Relaxed structures: Nb3Ge

In Nb3Ge, one Ge atom in 8 was replaced by Ti or V. All runs used one cell of 32 atoms, in which the atoms and the lattice relaxed.

Ti substituting for Ge in Nb3Ge (Pm-3n), 1 in 8, relaxed in r2SCAN:
{"group": "Im-3", "cell": {"a": 10.31}, "sites": [["Ge", "6b", 0, 0, 0.5], ["Ge", "8c", 0.25, 0.25, 0.25], ["Nb", "24g", 0, 0.1239, 0.2527], ["Nb", "24g", 0, 0.3763, 0.2484], ["Ti", "2a", 0, 0, 0]]}

Ti substituting for Ge in Nb3Ge (Pm-3n), 1 in 8, relaxed in PBEsol:
{"group": "Im-3", "cell": {"a": 10.225}, "sites": [["Ge", "6b", 0, 0, 0.5], ["Ge", "8c", 0.25, 0.25, 0.25], ["Nb", "24g", 0, 0.1243, 0.2525], ["Nb", "24g", 0, 0.3757, 0.2487], ["Ti", "2a", 0, 0, 0]]}

V substituting for Ge in Nb3Ge (Pm-3n), 1 in 8, relaxed in r2SCAN:
{"group": "Im-3", "cell": {"a": 10.292}, "sites": [["Ge", "6b", 0, 0, 0.5], ["Ge", "8c", 0.25, 0.25, 0.25], ["Nb", "24g", 0, 0.1233, 0.2501], ["Nb", "24g", 0, 0.3759, 0.2482], ["V", "2a", 0, 0, 0]]}

V substituting for Ge in Nb3Ge (Pm-3n), 1 in 8, relaxed in PBEsol:
{"group": "Im-3", "cell": {"a": 10.207}, "sites": [["Ge", "6b", 0, 0, 0.5], ["Ge", "8c", 0.25, 0.25, 0.25], ["Nb", "24g", 0, 0.1236, 0.2501], ["Nb", "24g", 0, 0.3754, 0.2484], ["V", "2a", 0, 0, 0]]}
